Relaxed structures: Au8Ga2Sb

In Au8Ga2Sb, a fraction x of the Au atoms was replaced by Ag. Every composition used one cell of 11 atoms with 8 of these sites, and the atoms and the lattice relaxed.

Au8Ga2Sb (C2/m), relaxed in LDA (our DFT code):
{"group": "C2/m", "cell": {"a": 16.148, "b": 3.742, "c": 6.557, "beta": 105.32}, "sites": [["Au", "4i", 0.0499, 0.5, 0.7206], ["Au", "4i", 0.0888, 0, 0.4382], ["Au", "4i", 0.1752, 0.5, 0.263], ["Au", "4i", 0.1762, 0, 0.9414], ["Ga", "4i", 0.2066, 0.5, 0.6706], ["Sb", "2a", 0, 0, 0]]}

Au8Ga2Sb (C2/m), relaxed in r2SCAN-L (VASP):
{"group": "C2/m", "cell": {"a": 16.528, "b": 3.931, "c": 6.598, "beta": 100.19}, "sites": [["Au", "4i", 0.052, 0.5, 0.7185], ["Au", "4i", 0.0817, 0, 0.4207], ["Au", "4i", 0.1731, 0, 0.95], ["Au", "4i", 0.1822, 0.5, 0.283], ["Ga", "4i", 0.2081, 0.5, 0.6877], ["Sb", "2a", 0, 0, 0]]}

Au8Ga2Sb (C2/m), relaxed in r2SCAN (our DFT code):
{"group": "C2/m", "cell": {"a": 16.35, "b": 3.867, "c": 6.592, "beta": 100.67}, "sites": [["Au", "4i", 0.0538, 0.5, 0.7193], ["Au", "4i", 0.081, 0, 0.4199], ["Au", "4i", 0.1742, 0, 0.9489], ["Au", "4i", 0.1811, 0.5, 0.2799], ["Ga", "4i", 0.2087, 0.5, 0.6813], ["Sb", "2a", 0, 0, 0]]}

Au8Ga2Sb (C2/m), relaxed in HSE06 (our DFT code):
{"group": "C2/m", "cell": {"a": 16.266, "b": 3.92, "c": 6.558, "beta": 106.71}, "sites": [["Au", "4i", 0.0491, 0.5, 0.7281], ["Au", "4i", 0.0916, 0, 0.4528], ["Au", "4i", 0.1667, 0.5, 0.2485], ["Au", "4i", 0.179, 0, 0.932], ["Ga", "4i", 0.2112, 0.5, 0.6647], ["Sb", "2a", 0, 0, 0]]}

Ag2Au6Ga2Sb (Cm), relaxed in LDA (our DFT code):
{"group": "Cm", "cell": {"a": 15.346, "b": 3.921, "c": 6.503, "beta": 106.23}, "sites": [["Ag", "2a", 0.1797, 0, 0.9258], ["Ag", "2a", 0.411, 0.5, 0.5486], ["Au", "2a", 0.0491, 0.5, 0.7357], ["Au", "2a", 0.0911, 0, 0.4577], ["Au", "2a", 0.1649, 0.5, 0.2403], ["Au", "2a", 0.3207, 0.5, 0.0684], ["Au", "2a", 0.3334, 0, 0.7489], ["Au", "2a", 0.4512, 0, 0.2802], ["Ga", "2a", 0.213, 0.5, 0.6548], ["Ga", "2a", 0.2859, 0, 0.3351], ["Sb", "2a", 0.0001, 0, 0.0046]]}

Ag2Au6Ga2Sb (Cm), relaxed in r2SCAN (our DFT code) (doubtful: it relaxed to a cell whose proportions differ from the given one's by over 8%):
{"group": "Cm", "cell": {"a": 16.068, "b": 3.875, "c": 6.692, "beta": 102.26}, "sites": [["Ag", "2a", 0.0828, 0, 0.4303], ["Ag", "2a", 0.3248, 0.5, 0.0533], ["Au", "2a", 0.0498, 0.5, 0.7148], ["Au", "2a", 0.1785, 0, 0.9548], ["Au", "2a", 0.1822, 0.5, 0.2778], ["Au", "2a", 0.3173, 0, 0.7291], ["Au", "2a", 0.4134, 0.5, 0.5669], ["Au", "2a", 0.4483, 0, 0.2682], ["Ga", "2a", 0.2056, 0.5, 0.6742], ["Ga", "2a", 0.2945, 0, 0.3358], ["Sb", "2a", 0.003, 0, 0.9947]]}

Ag2Au6Ga2Sb (Cm), relaxed in HSE06 (our DFT code):
{"group": "Cm", "cell": {"a": 15.109, "b": 4.111, "c": 6.69, "beta": 106.88}, "sites": [["Ag", "2a", 0.0897, 0, 0.4599], ["Ag", "2a", 0.3201, 0.5, 0.0791], ["Au", "2a", 0.0466, 0.5, 0.7237], ["Au", "2a", 0.1619, 0.5, 0.2473], ["Au", "2a", 0.1808, 0, 0.9297], ["Au", "2a", 0.3378, 0, 0.7639], ["Au", "2a", 0.4053, 0.5, 0.5362], ["Au", "2a", 0.454, 0, 0.2616], ["Ga", "2a", 0.2172, 0.5, 0.6606], ["Ga", "2a", 0.2857, 0, 0.347], ["Sb", "2a", 0.0008, 0, 0.9909]]}

Ag4Au4Ga2Sb (C2/m), relaxed in LDA (our DFT code):
{"group": "C2/m", "cell": {"a": 14.384, "b": 3.975, "c": 6.723, "beta": 104.12}, "sites": [["Ag", "4i", 0.0401, 0.5, 0.7071], ["Ag", "4i", 0.1393, 0.5, 0.1866], ["Au", "4i", 0.1132, 0, 0.4646], ["Au", "4i", 0.1817, 0, 0.9019], ["Ga", "4i", 0.2247, 0.5, 0.6662], ["Sb", "2a", 0, 0, 0]]}

Ag4Au4Ga2Sb (C2/m), relaxed in r2SCAN-L (VASP):
{"group": "C2/m", "cell": {"a": 14.808, "b": 4.063, "c": 6.994, "beta": 102.84}, "sites": [["Ag", "4i", 0.0382, 0.5, 0.7021], ["Ag", "4i", 0.1374, 0.5, 0.18], ["Au", "4i", 0.1185, 0, 0.4649], ["Au", "4i", 0.1819, 0, 0.8977], ["Ga", "4i", 0.2235, 0.5, 0.6681], ["Sb", "2a", 0, 0, 0]]}

Ag4Au4Ga2Sb (C2/m), relaxed in r2SCAN (our DFT code):
{"group": "C2/m", "cell": {"a": 14.68, "b": 4.053, "c": 6.907, "beta": 103.51}, "sites": [["Ag", "4i", 0.0389, 0.5, 0.703], ["Ag", "4i", 0.1377, 0.5, 0.1842], ["Au", "4i", 0.1213, 0, 0.4684], ["Au", "4i", 0.182, 0, 0.9018], ["Ga", "4i", 0.2243, 0.5, 0.6744], ["Sb", "2a", 0, 0, 0]]}

Ag4Au4Ga2Sb (C2/m), relaxed in HSE06 (our DFT code):
{"group": "C2/m", "cell": {"a": 14.689, "b": 4.181, "c": 6.864, "beta": 108.31}, "sites": [["Ag", "4i", 0.0356, 0.5, 0.7145], ["Ag", "4i", 0.1454, 0.5, 0.1941], ["Au", "4i", 0.1195, 0, 0.4659], ["Au", "4i", 0.1797, 0, 0.9093], ["Ga", "4i", 0.2185, 0.5, 0.6719], ["Sb", "2a", 0, 0, 0]]}

Ag7AuGa2Sb (Cm), relaxed in LDA (our DFT code):
{"group": "Cm", "cell": {"a": 14.477, "b": 4.018, "c": 6.587, "beta": 107.05}, "sites": [["Ag", "2a", 0.0447, 0.5, 0.7177], ["Ag", "2a", 0.0986, 0, 0.4655], ["Ag", "2a", 0.1474, 0.5, 0.2095], ["Ag", "2a", 0.1826, 0, 0.9153], ["Ag", "2a", 0.3169, 0.5, 0.0836], ["Ag", "2a", 0.3532, 0, 0.798], ["Ag", "2a", 0.4558, 0, 0.2765], ["Au", "2a", 0.3977, 0.5, 0.5323], ["Ga", "2a", 0.223, 0.5, 0.6529], ["Ga", "2a", 0.2793, 0, 0.3513], ["Sb", "2a", 0.0006, 0, 0.9974]]}

Ag7AuGa2Sb (Cm), relaxed in r2SCAN (our DFT code):
{"group": "Cm", "cell": {"a": 14.793, "b": 4.111, "c": 6.738, "beta": 106.59}, "sites": [["Ag", "2a", 0.0452, 0.5, 0.715], ["Ag", "2a", 0.099, 0, 0.4649], ["Ag", "2a", 0.1465, 0.5, 0.2087], ["Ag", "2a", 0.1834, 0, 0.9159], ["Ag", "2a", 0.3167, 0.5, 0.083], ["Ag", "2a", 0.3548, 0, 0.8014], ["Ag", "2a", 0.4551, 0, 0.2777], ["Au", "2a", 0.3945, 0.5, 0.5306], ["Ga", "2a", 0.2244, 0.5, 0.6519], ["Ga", "2a", 0.2795, 0, 0.3552], ["Sb", "2a", 0.0009, 0, 0.9956]]}

Ag7AuGa2Sb (Cm), relaxed in HSE06 (our DFT code):
{"group": "Cm", "cell": {"a": 14.845, "b": 4.144, "c": 6.754, "beta": 106.73}, "sites": [["Ag", "2a", 0.0448, 0.5, 0.7237], ["Ag", "2a", 0.1446, 0.5, 0.1972], ["Ag", "2a", 0.1825, 0, 0.9151], ["Ag", "2a", 0.3166, 0.5, 0.083], ["Ag", "2a", 0.3547, 0, 0.7947], ["Ag", "2a", 0.4013, 0.5, 0.5373], ["Ag", "2a", 0.4549, 0, 0.2838], ["Au", "2a", 0.1055, 0, 0.4663], ["Ga", "2a", 0.2197, 0.5, 0.6439], ["Ga", "2a", 0.2757, 0, 0.3484], ["Sb", "2a", 0.4996, 0.5, 0.0068]]}

Ag8Ga2Sb (C2/m), relaxed in LDA (our DFT code):
{"group": "C2/m", "cell": {"a": 14.536, "b": 4.03, "c": 6.513, "beta": 106.8}, "sites": [["Ag", "4i", 0.0465, 0.5, 0.7226], ["Ag", "4i", 0.0962, 0, 0.4636], ["Ag", "4i", 0.1476, 0.5, 0.2099], ["Ag", "4i", 0.1832, 0, 0.9153], ["Ga", "4i", 0.2222, 0.5, 0.649], ["Sb", "2a", 0, 0, 0]]}

Ag8Ga2Sb (C2/m), relaxed in r2SCAN (our DFT code):
{"group": "C2/m", "cell": {"a": 14.921, "b": 4.143, "c": 6.603, "beta": 106.05}, "sites": [["Ag", "4i", 0.0491, 0.5, 0.722], ["Ag", "4i", 0.0954, 0, 0.4616], ["Ag", "4i", 0.1462, 0.5, 0.2078], ["Ag", "4i", 0.1842, 0, 0.9161], ["Ga", "4i", 0.2236, 0.5, 0.6436], ["Sb", "2a", 0, 0, 0]]}

Ag8Ga2Sb (C2/m), relaxed in HSE06 (our DFT code):
{"group": "C2/m", "cell": {"a": 14.984, "b": 4.177, "c": 6.623, "beta": 105.94}, "sites": [["Ag", "4i", 0.0487, 0.5, 0.7236], ["Ag", "4i", 0.0957, 0, 0.4598], ["Ag", "4i", 0.145, 0.5, 0.2049], ["Ag", "4i", 0.1839, 0, 0.9166], ["Ga", "4i", 0.2233, 0.5, 0.6431], ["Sb", "2a", 0, 0, 0]]}
